MgCu2SiS2Te2 (C2)

MgCu2SiS2Te2 was modelled from MgCu2SiS2Se2 (C2) by replacing Se by Te.

Our DFT code relaxed the cell in r2SCAN, with our DFT code's soft PAW datasets, plane waves to 500 eV, Gaussian smearing of 0.02 eV. That geometry also served for the hybrid HSE06 (VASP). A copy was also relaxed with PBEsol (our DFT code) and the machine-learned potential PET-OMAD-S.

Computing times, on virtual CPUs of a shared AMD EPYC server
Method | k-points | One run
r2SCAN (our DFT code) | 5×5×5 | 1.9 min on 1 CPU
PBEsol (our DFT code) | 5×5×5 | 70 s on 1 CPU
r2SCAN+D3(BJ) (our DFT code) | 5×5×5 | 70 s on 1 CPU
HSE06 (VASP) | 3×3×3 | not given
PET-OMAD-S | n/a | under 1 s on 1 CPU
One run is the wall time to compute the 8-atom cell from scratch, at fixed geometry with those k-points, plus any analysis of its bands, orbitals and charges, which differs between methods.

Spin-orbit coupling is left out of the properties listed below, though the crystal holds Te. The formation energy's elemental references include the S8 molecule.

Band gap (eV): r2SCAN gives 1.59, HSE06 gives 2.21, PBEsol gives 1.15
Formation energy (eV/atom): r2SCAN gives −0.564, PBEsol gives −0.459, PET-OMAD-S gives −0.459
Volume per atom (Å³): r2SCAN gives 22.81, PBEsol gives 22.31, PET-OMAD-S gives 22.32
Mean static permittivity: r2SCAN gives 9.9
Bulk modulus (GPa): PBEsol gives 67, PET-OMAD-S gives 65
Harmonic-mean electron mass (m_e): r2SCAN gives 0.216, PBEsol gives 0.162

In r2SCAN the gap is direct; the valence edge is mainly Cu d and Te p.

At 0 K, r2SCAN finds no imaginary vibration at the zone centre.

The crystal is monoclinic (C2). Its primitive cell in extended XYZ format, in Å:
8
Lattice="6.1126 -2.8827 0.032 6.1126 2.8827 0.032 -2.5608 0 5.1637" pbc="T T T"
Mg 6.113 0.238 0.032
Si 4.832 2.67 2.614
S 6.605 1.52 2.1
S 3.059 1.52 3.128
Cu 2.281 0.01 1.565
Cu 7.383 0.01 3.662
Te 5.549 -1.601 4.51
Te 4.115 -1.601 0.717

Mg has 2 S at 2.48 and 2 Te at 2.80 Å; Cu has 2 S at 2.31 and 2 Te at 2.58 to 2.60 Å; Si has 2 S at 2.18 and 2 Te at 2.52 Å.